Relaxed structures: Ti2TaMoAl8

In Ti2TaMoAl8, one Al atom in 16 (site 3 of 8) was replaced by Fe, Zn or Hg. All runs used one cell of 24 atoms, in which the atoms and the lattice relaxed.

Ti2TaMoAl8 (Pmm2), relaxed in PBEsol:
{"group": "Pmm2", "cell": {"a": 3.895, "b": 3.926, "c": 12.109}, "sites": [["Al", "1a", 0, 0, 0.4989], ["Al", "1b", 0, 0.5, 0.0022], ["Al", "1b", 0, 0.5, 0.3287], ["Al", "1b", 0, 0.5, 0.673], ["Al", "1c", 0.5, 0, 0.0035], ["Al", "1d", 0.5, 0.5, 0.1742], ["Al", "1d", 0.5, 0.5, 0.5013], ["Al", "1d", 0.5, 0.5, 0.8217], ["Mo", "1c", 0.5, 0, 0.6481], ["Ta", "1a", 0, 0, 0.846], ["Ti", "1a", 0, 0, 0.1576], ["Ti", "1c", 0.5, 0, 0.3447]]}

Fe substituting for Al (site 3 of 8) in Ti2TaMoAl8 (Pmm2), 1 in 16, spin-polarized, relaxed in PBEsol:
24
Lattice="-3.8204 3.98 0 -3.8204 -3.98 0 -3.8204 0 12.0047" pbc="T T T"
Al -5.731 0.049 0.033
Al -1.91 -0.049 0.033
Al -3.758 -1.99 0.065
Al -3.883 1.99 0.065
Ta -7.641 0 1.945
Ta -3.82 0 1.945
Fe -5.731 1.99 2.007
Al -5.731 -1.99 2.089
Al -3.647 -1.99 3.866
Al -3.994 1.99 3.866
Mo -5.731 -0.118 4.138
Mo -1.91 0.118 4.138
Al -5.731 1.99 5.929
Al -5.731 -1.99 6.011
Al -7.641 0 5.979
Al -3.82 0 5.979
Ti -9.551 -0.001 7.861
Ti -5.731 0.001 7.861
Al -7.646 -1.99 8.053
Al -7.635 1.99 8.053
Al -5.731 -1.99 9.933
Al -5.731 1.99 9.949
Ti -7.641 0 10.125
Ti -3.82 0 10.125

Zn substituting for Al (site 3 of 8) in Ti2TaMoAl8 (Pmm2), 1 in 16, relaxed in PBEsol:
24
Lattice="-3.8643 3.9786 0 -3.8643 -3.9786 0 -3.8643 0 11.997" pbc="T T T"
Al -3.853 -1.989 0.009
Al -3.876 1.989 0.009
Ta -7.729 0 1.898
Ta -3.864 0 1.898
Al -5.796 -1.989 2.123
Zn -5.796 1.989 2.095
Al -3.818 -1.989 3.917
Al -3.91 1.989 3.917
Mo -5.796 -0.028 4.177
Mo -1.932 0.028 4.177
Al -5.796 1.989 5.942
Al -5.796 -1.989 5.963
Al -7.729 0 5.995
Al -3.864 0 5.995
Ti -9.661 -0.004 7.862
Ti -5.796 0.004 7.862
Al -7.728 -1.989 8.048
Al -7.729 1.989 8.048
Al -5.796 -1.989 9.914
Al -5.796 1.989 9.923
Ti -7.729 0 10.115
Ti -3.864 0 10.115
Al -9.661 0.003 11.983
Al -5.796 -0.003 11.983

Hg substituting for Al (site 3 of 8) in Ti2TaMoAl8 (Pmm2), 1 in 16, relaxed in PBEsol:
24
Lattice="-3.8974 4.0209 0 -3.8974 -4.0209 0 -3.8974 0 11.9976" pbc="T T T"
Ta -7.795 0 1.879
Ta -3.897 0 1.879
Al -5.846 -2.01 2.113
Hg -5.846 2.01 2.125
Al -3.903 -2.01 3.963
Al -3.892 2.01 3.963
Mo -5.846 -0.053 4.206
Mo -1.949 0.053 4.206
Al -5.846 2.01 5.933
Al -5.846 -2.01 5.998
Al -7.795 0 6.007
Al -3.897 0 6.007
Ti -9.744 -0.01 7.861
Ti -5.846 0.01 7.861
Al -7.793 -2.01 8.049
Al -7.797 2.01 8.049
Al -5.846 -2.01 9.905
Al -5.846 2.01 9.903
Ti -7.795 0 10.105
Ti -3.897 0 10.105
Al -7.804 -2.01 11.974
Al -9.744 -0.017 11.952
Al -5.846 0.017 11.952
Al -7.786 2.01 11.974
